Relaxed structures: Cs3Sb2Br9

The amount of Mg in Cs3Sb2Br9 was varied, by putting it in place of one Sb atom in cells of 42 and 28 atoms. In each cell the atoms and the lattice relaxed.

Mg substituting for Sb in Cs3Sb2Br9 (P-3m1), 16.7% Mg, relaxed in PBE (VASP):
{"group": "R3", "cell": {"a": 13.991, "c": 29.58}, "sites": [["Br", "9b", 0.0007, 0.1616, 0.2294], ["Br", "9b", 0.0008, 0.5096, 0.1109], ["Br", "9b", 0.0012, 0.507, 0.7771], ["Br", "9b", 0.004, 0.1605, 0.5551], ["Br", "9b", 0.0067, 0.8359, 0.9975], ["Br", "9b", 0.1581, 0.1572, 0.3364], ["Br", "9b", 0.1588, 0.8253, 0.7753], ["Br", "9b", 0.1608, 0.0053, 0.8874], ["Br", "9b", 0.1684, 0.6731, 0.3318], ["Cs", "3a", 0, 0, 0.1244], ["Cs", "3a", 0, 0, 0.4428], ["Cs", "3a", 0, 0, 0.776], ["Cs", "9b", 0.0098, 0.3427, 0.9966], ["Cs", "9b", 0.0227, 0.6687, 0.8906], ["Mg", "3a", 0, 0, 0.2717], ["Sb", "3a", 0, 0, 0.6046], ["Sb", "3a", 0, 0, 0.9376], ["Sb", "9b", 0.004, 0.6679, 0.0596]]}

Mg substituting for Sb in Cs3Sb2Br9 (P-3m1), 25% Mg, spin-polarized, relaxed in PBE (VASP):
28
Lattice="8.0323 0 0 -4.0162 6.9562 0 0 0 19.8535" pbc="T T T"
Cs 0 0 0.251
Mg 4.016 2.319 2.064
Br 2.049 1.183 3.12
Br 5.983 1.183 3.12
Br 4.016 4.59 3.12
Cs 0 4.637 3.156
Cs 4.016 2.319 6.159
Br 0 2.421 6.664
Br -1.919 5.746 6.664
Br 1.919 5.746 6.664
Sb 0 4.637 8.127
Cs 0 0 9.936
Br 4.016 0.001 9.994
Br -2.009 3.478 9.994
Br 2.009 3.478 9.994
Sb 4.016 2.319 11.764
Br 2.089 1.206 13.266
Br 5.943 1.206 13.266
Br 4.016 4.544 13.266
Cs 0 4.637 13.34
Br 0 2.422 16.607
Br -1.918 5.745 16.607
Br 1.918 5.745 16.607
Cs 4.016 2.319 16.651
Sb 0 4.637 18.143
Br 4.016 0.027 19.752
Br 2.032 3.465 19.752
Br 6.001 3.465 19.752
